Relaxed structures: Hf2Nb2CN3

One point defect at a time was put into Hf2Nb2CN3: N vacancy (next to 4 Hf and 2 Nb); Hf-on-Nb antisite; Nb-on-Hf antisite (next to 2 C and 4 N). The perfect cell has 32 atoms. Its lattice was held, and the atoms relaxed.

Hf2Nb2CN3 (P4/mmm), relaxed in r2SCAN:
{"group": "P4/mmm", "cell": {"a": 4.477, "c": 4.516}, "sites": [["C", "1b", 0, 0, 0.5], ["Hf", "1a", 0, 0, 0], ["Hf", "1c", 0.5, 0.5, 0], ["N", "1d", 0.5, 0.5, 0.5], ["N", "2f", 0, 0.5, 0], ["Nb", "2e", 0, 0.5, 0.5]]}

A neutral N vacancy (next to 4 Hf and 2 Nb) in Hf2Nb2CN3 (P4/mmm), 32-atom cell, relaxed in r2SCAN:
{"group": "Immm", "cell": {"a": 8.954, "b": 8.954, "c": 9.032}, "sites": [["C", "8m", 0.2492, 0.5, 0.2492], ["Hf", "4e", 0.2474, 0.5, 0.5], ["Hf", "4f", 0.2486, 0, 0.5], ["Hf", "4g", 0, 0.2486, 0], ["Hf", "4h", 0, 0.2477, 0.5], ["N", "2b", 0, 0.5, 0.5], ["N", "2c", 0, 0, 0.5], ["N", "2d", 0, 0.5, 0], ["N", "8l", 0, 0.252, 0.2519], ["N", "8n", 0.2482, 0.2482, 0.5], ["Nb", "4i", 0, 0, 0.2417], ["Nb", "4j", 0, 0.5, 0.2494], ["Nb", "8k", 0.25, 0.25, 0.25]]}

A neutral N vacancy (next to 4 Hf and 2 Nb) in Hf2Nb2CN3 (P4/mmm), 32-atom cell, relaxed in PBEsol:
{"group": "Immm", "cell": {"a": 8.903, "b": 8.903, "c": 8.959}, "sites": [["C", "8m", 0.25, 0, 0.25], ["Hf", "4e", 0.246, 0, 0], ["Hf", "4f", 0.249, 0.5, 0], ["Hf", "4g", 0, 0.2521, 0], ["Hf", "4h", 0, 0.2491, 0.5], ["N", "2a", 0, 0, 0], ["N", "2c", 0, 0, 0.5], ["N", "2d", 0, 0.5, 0], ["N", "8l", 0, 0.2488, 0.249], ["N", "8n", 0.2489, 0.251, 0], ["Nb", "4i", 0, 0, 0.2512], ["Nb", "4j", 0, 0.5, 0.2526], ["Nb", "8k", 0.25, 0.25, 0.25]]}

A neutral Hf-on-Nb antisite in Hf2Nb2CN3 (P4/mmm), 32-atom cell, relaxed in r2SCAN:
{"group": "Immm", "cell": {"a": 8.954, "b": 8.954, "c": 9.032}, "sites": [["C", "4g", 0, 0.2503, 0], ["C", "4h", 0, 0.2494, 0.5], ["Hf", "2a", 0, 0, 0], ["Hf", "8l", 0, 0.2514, 0.2512], ["Hf", "8m", 0.2484, 0.5, 0.2478], ["N", "4e", 0.2478, 0, 0], ["N", "4f", 0.2496, 0.5, 0], ["N", "4i", 0, 0, 0.2468], ["N", "4j", 0, 0.5, 0.2491], ["N", "8k", 0.25, 0.25, 0.25], ["Nb", "2b", 0, 0.5, 0.5], ["Nb", "2c", 0, 0, 0.5], ["Nb", "2d", 0, 0.5, 0], ["Nb", "8n", 0.2493, 0.2487, 0.5]]}

A neutral Hf-on-Nb antisite in Hf2Nb2CN3 (P4/mmm), 32-atom cell, relaxed in PBEsol:
{"group": "Immm", "cell": {"a": 8.903, "b": 8.903, "c": 8.959}, "sites": [["C", "4g", 0, 0.2509, 0], ["C", "4h", 0, 0.2494, 0.5], ["Hf", "2a", 0, 0, 0], ["Hf", "8l", 0, 0.2512, 0.2509], ["Hf", "8m", 0.2487, 0.5, 0.2484], ["N", "4e", 0.2491, 0, 0], ["N", "4f", 0.2499, 0.5, 0], ["N", "4i", 0, 0, 0.2483], ["N", "4j", 0, 0.5, 0.2494], ["N", "8k", 0.25, 0.25, 0.25], ["Nb", "2b", 0, 0.5, 0.5], ["Nb", "2c", 0, 0, 0.5], ["Nb", "2d", 0, 0.5, 0], ["Nb", "8n", 0.25, 0.2506, 0]]}

A neutral Nb-on-Hf antisite (next to 2 C and 4 N) in Hf2Nb2CN3 (P4/mmm), 32-atom cell, relaxed in r2SCAN:
{"group": "I4/mmm", "cell": {"a": 8.954, "c": 9.032}, "sites": [["C", "4d", 0, 0.5, 0.25], ["C", "4e", 0, 0, 0.2501], ["Hf", "2b", 0, 0, 0.5], ["Hf", "4c", 0, 0.5, 0], ["Hf", "8h", 0.2465, 0.2465, 0], ["N", "8f", 0.25, 0.25, 0.25], ["N", "8i", 0, 0.253, 0], ["N", "8j", 0, 0.25, 0.5], ["Nb", "2a", 0, 0, 0], ["Nb", "16n", 0, 0.2447, 0.2501]]}

A neutral Nb-on-Hf antisite (next to 2 C and 4 N) in Hf2Nb2CN3 (P4/mmm), 32-atom cell, relaxed in PBEsol:
{"group": "I4/mmm", "cell": {"a": 8.903, "c": 8.959}, "sites": [["C", "4d", 0, 0.5, 0.25], ["C", "4e", 0, 0, 0.2493], ["Hf", "2b", 0, 0, 0.5], ["Hf", "4c", 0, 0.5, 0], ["Hf", "8h", 0.2474, 0.2474, 0], ["N", "8f", 0.25, 0.25, 0.25], ["N", "8i", 0, 0.2513, 0], ["N", "8j", 0, 0.2498, 0.5], ["Nb", "2a", 0, 0, 0], ["Nb", "16n", 0, 0.247, 0.2496]]}
